Relaxed structures: Pb2FeTaO6

Shear strain was applied to Pb2FeTaO6 between [110] and [001]. The strain is the decrease of the right angle between them, in hundredths of a radian. Indices refer to the conventional cell of the ordered crystal (P4/mmm). Only the atoms relaxed in the strained cells.

Pb2FeTaO6 (P4/mmm), +1.8% shear strain between [110] and [001], spin-polarized, not the ground state, relaxed in PBEsol (VASP):
{"group": "C2/m", "cell": {"a": 5.583, "b": 5.582, "c": 8.048, "beta": 91.03}, "sites": [["Fe", "2b", 0, 0.5, 0], ["O", "4e", 0.25, 0.25, 0], ["O", "4f", 0.25, 0.25, 0.5], ["O", "4i", 0.0044, 0.5, 0.7462], ["Pb", "4i", 0.0071, 0, 0.2168], ["Ta", "2d", 0, 0.5, 0.5]]}

Pb2FeTaO6 (P4/mmm), +3.6% shear strain between [110] and [001], spin-polarized, not the ground state, relaxed in PBEsol (VASP):
{"group": "C2/m", "cell": {"a": 5.583, "b": 5.582, "c": 8.048, "beta": 92.06}, "sites": [["Fe", "2b", 0, 0.5, 0], ["O", "4e", 0.25, 0.25, 0], ["O", "4f", 0.25, 0.25, 0.5], ["O", "4i", 0.0079, 0.5, 0.7462], ["Pb", "4i", 0.0121, 0, 0.2167], ["Ta", "2d", 0, 0.5, 0.5]]}

Pb2FeTaO6 (P4/mmm), +5.4% shear strain between [110] and [001], spin-polarized, not the ground state, relaxed in PBEsol (VASP):
{"group": "C2/m", "cell": {"a": 5.584, "b": 5.582, "c": 8.05, "beta": 93.09}, "sites": [["Fe", "2b", 0, 0.5, 0], ["O", "4e", 0.25, 0.25, 0], ["O", "4f", 0.25, 0.25, 0.5], ["O", "4i", 0.0102, 0.5, 0.7462], ["Pb", "4i", 0.0143, 0, 0.2166], ["Ta", "2d", 0, 0.5, 0.5]]}
